Relaxed structures: MgZrIrIn

In MgZrIrIn, every In atom was replaced by Al or Tl. Each began in the structure of MgZrIrIn, and the atoms and the lattice relaxed within its symmetry.

MgZrIrIn (F-43m), relaxed in TM (VASP):
{"group": "F-43m", "cell": {"a": 6.569}, "sites": [["In", "4d", 0.25, 0.25, 0.75], ["Ir", "4b", 0, 0, 0.5], ["Mg", "4a", 0, 0, 0], ["Zr", "4c", 0.25, 0.25, 0.25]]}

MgZrIrIn (F-43m), relaxed in SCAN (GPAW):
{"group": "F-43m", "cell": {"a": 6.55}, "sites": [["In", "4d", 0.25, 0.25, 0.75], ["Ir", "4b", 0, 0, 0.5], ["Mg", "4a", 0, 0, 0], ["Zr", "4c", 0.25, 0.25, 0.25]]}

MgZrIrIn (F-43m), relaxed in CAM-B3LYP (VASP):
{"group": "F-43m", "cell": {"a": 6.571}, "sites": [["In", "4d", 0.25, 0.25, 0.75], ["Ir", "4b", 0, 0, 0.5], ["Mg", "4a", 0, 0, 0], ["Zr", "4c", 0.25, 0.25, 0.25]]}

MgZrIrIn (F-43m), relaxed in BLYP (SIESTA):
{"group": "F-43m", "cell": {"a": 6.732}, "sites": [["In", "4d", 0.25, 0.25, 0.75], ["Ir", "4b", 0, 0, 0.5], ["Mg", "4a", 0, 0, 0], ["Zr", "4c", 0.25, 0.25, 0.25]]}

MgZrIrAl (F-43m), relaxed in TM (VASP):
{"group": "F-43m", "cell": {"a": 6.398}, "sites": [["Al", "4d", 0.25, 0.25, 0.75], ["Ir", "4b", 0, 0, 0.5], ["Mg", "4a", 0, 0, 0], ["Zr", "4c", 0.25, 0.25, 0.25]]}

MgZrIrAl (F-43m), relaxed in CAM-B3LYP (VASP):
{"group": "F-43m", "cell": {"a": 6.398}, "sites": [["Al", "4d", 0.25, 0.25, 0.75], ["Ir", "4b", 0, 0, 0.5], ["Mg", "4a", 0, 0, 0], ["Zr", "4c", 0.25, 0.25, 0.25]]}

MgZrIrAl (F-43m), relaxed in BLYP (SIESTA):
{"group": "F-43m", "cell": {"a": 6.537}, "sites": [["Al", "4d", 0.25, 0.25, 0.75], ["Ir", "4b", 0, 0, 0.5], ["Mg", "4a", 0, 0, 0], ["Zr", "4c", 0.25, 0.25, 0.25]]}

MgZrIrTl (F-43m), relaxed in LDA (VASP):
{"group": "F-43m", "cell": {"a": 6.556}, "sites": [["Ir", "4b", 0, 0, 0.5], ["Mg", "4a", 0, 0, 0], ["Tl", "4d", 0.25, 0.25, 0.75], ["Zr", "4c", 0.25, 0.25, 0.25]]}

MgZrIrTl (F-43m), relaxed in TM (VASP):
{"group": "F-43m", "cell": {"a": 6.612}, "sites": [["Ir", "4b", 0, 0, 0.5], ["Mg", "4a", 0, 0, 0], ["Tl", "4d", 0.25, 0.25, 0.75], ["Zr", "4c", 0.25, 0.25, 0.25]]}

MgZrIrTl (F-43m), relaxed in SCAN (GPAW):
{"group": "F-43m", "cell": {"a": 6.579}, "sites": [["Ir", "4b", 0, 0, 0.5], ["Mg", "4a", 0, 0, 0], ["Tl", "4d", 0.25, 0.25, 0.75], ["Zr", "4c", 0.25, 0.25, 0.25]]}

MgZrIrTl (F-43m), relaxed in CAM-B3LYP (VASP):
{"group": "F-43m", "cell": {"a": 6.618}, "sites": [["Ir", "4b", 0, 0, 0.5], ["Mg", "4a", 0, 0, 0], ["Tl", "4d", 0.25, 0.25, 0.75], ["Zr", "4c", 0.25, 0.25, 0.25]]}

MgZrIrTl (F-43m), relaxed in BLYP (SIESTA):
{"group": "F-43m", "cell": {"a": 6.796}, "sites": [["Ir", "4b", 0, 0, 0.5], ["Mg", "4a", 0, 0, 0], ["Tl", "4d", 0.25, 0.25, 0.75], ["Zr", "4c", 0.25, 0.25, 0.25]]}

MgZrIrAl (F-43m), held on the lattice of MgZrIrIn, relaxed in TM (VASP):
{"group": "F-43m", "cell": {"a": 6.569}, "sites": [["Al", "4d", 0.25, 0.25, 0.75], ["Ir", "4b", 0, 0, 0.5], ["Mg", "4a", 0, 0, 0], ["Zr", "4c", 0.25, 0.25, 0.25]]}

MgZrIrAl (F-43m), held on the lattice of MgZrIrIn, relaxed in SCAN (GPAW):
{"group": "F-43m", "cell": {"a": 6.55}, "sites": [["Al", "4d", 0.25, 0.25, 0.75], ["Ir", "4b", 0, 0, 0.5], ["Mg", "4a", 0, 0, 0], ["Zr", "4c", 0.25, 0.25, 0.25]]}

MgZrIrAl (F-43m), held on the lattice of MgZrIrIn, relaxed in HSE06 (VASP):
{"group": "F-43m", "cell": {"a": 6.578}, "sites": [["Al", "4d", 0.25, 0.25, 0.75], ["Ir", "4b", 0, 0, 0.5], ["Mg", "4a", 0, 0, 0], ["Zr", "4c", 0.25, 0.25, 0.25]]}

MgZrIrAl (F-43m), held on the lattice of MgZrIrIn, relaxed in CAM-B3LYP (VASP):
{"group": "F-43m", "cell": {"a": 6.571}, "sites": [["Al", "4d", 0.25, 0.25, 0.75], ["Ir", "4b", 0, 0, 0.5], ["Mg", "4a", 0, 0, 0], ["Zr", "4c", 0.25, 0.25, 0.25]]}

MgZrIrAl (F-43m), held on the lattice of MgZrIrIn, relaxed in BLYP (SIESTA):
{"group": "F-43m", "cell": {"a": 6.732}, "sites": [["Al", "4d", 0.25, 0.25, 0.75], ["Ir", "4b", 0, 0, 0.5], ["Mg", "4a", 0, 0, 0], ["Zr", "4c", 0.25, 0.25, 0.25]]}
